Relaxed structures: LiMnSeTe

A uniaxial stress strained LiMnSeTe along [100]. Positive strain is tensile. Indices refer to the conventional cell of the ordered crystal (Cm). The atoms and the rest of the lattice relaxed, so that the only stress is the imposed one.

LiMnSeTe (Cm), spin-polarized, relaxed in PBEsol (VASP):
{"group": "Cm", "cell": {"a": 7.765, "b": 3.308, "c": 8.127, "beta": 112.74}, "sites": [["Li", "2a", 0.4898, 0.5, 0.0381], ["Mn", "2a", 0.4921, 0, 0.4937], ["Se", "2a", 0.1431, 0, 0.374], ["Te", "2a", 0.125, 0.5, 0.8442]]}

LiMnSeTe (Cm), -3% uniaxial strain along [100], spin-polarized, relaxed in PBEsol (VASP):
{"group": "Cm", "cell": {"a": 7.531, "b": 3.334, "c": 8.168, "beta": 111.24}, "sites": [["Li", "2a", 0.4911, 0.5, 0.0403], ["Mn", "2a", 0.4942, 0, 0.4974], ["Se", "2a", 0.141, 0, 0.3705], ["Te", "2a", 0.1236, 0.5, 0.8418]]}

LiMnSeTe (Cm), -1.5% uniaxial strain along [100], spin-polarized, relaxed in PBEsol (VASP):
{"group": "Cm", "cell": {"a": 7.648, "b": 3.319, "c": 8.149, "beta": 112.01}, "sites": [["Li", "2a", 0.4905, 0.5, 0.0391], ["Mn", "2a", 0.493, 0, 0.4957], ["Se", "2a", 0.1419, 0, 0.3722], ["Te", "2a", 0.1245, 0.5, 0.843]]}

LiMnSeTe (Cm), +1.5% uniaxial strain along [100], spin-polarized, relaxed in PBEsol (VASP):
{"group": "Cm", "cell": {"a": 7.881, "b": 3.299, "c": 8.104, "beta": 113.49}, "sites": [["Li", "2a", 0.4893, 0.5, 0.0369], ["Mn", "2a", 0.4909, 0, 0.4916], ["Se", "2a", 0.144, 0, 0.3759], ["Te", "2a", 0.1258, 0.5, 0.8456]]}

LiMnSeTe (Cm), +3% uniaxial strain along [100], spin-polarized, relaxed in PBEsol (VASP):
{"group": "Pm", "cell": {"a": 7.998, "b": 3.291, "c": 8.088, "beta": 114.32}, "sites": [["Li", "1a", 0.9895, 0, 0.0356], ["Li", "1b", 0.4895, 0.5, 0.0357], ["Mn", "1a", 0.4892, 0, 0.4895], ["Mn", "1b", 0.9893, 0.5, 0.4895], ["Se", "1a", 0.1442, 0, 0.3778], ["Se", "1b", 0.6443, 0.5, 0.3779], ["Te", "1a", 0.627, 0, 0.847], ["Te", "1b", 0.1271, 0.5, 0.8469]]}

LiMnSeTe (Cm), +3% uniaxial strain along [100], other dimensions held, spin-polarized, relaxed in PBEsol (VASP):
{"group": "Cm", "cell": {"a": 7.997, "b": 3.309, "c": 8.164, "beta": 113.35}, "sites": [["Li", "2a", 0.4883, 0.5, 0.0361], ["Mn", "2a", 0.4907, 0, 0.4916], ["Se", "2a", 0.1446, 0, 0.3774], ["Te", "2a", 0.1264, 0.5, 0.8449]]}
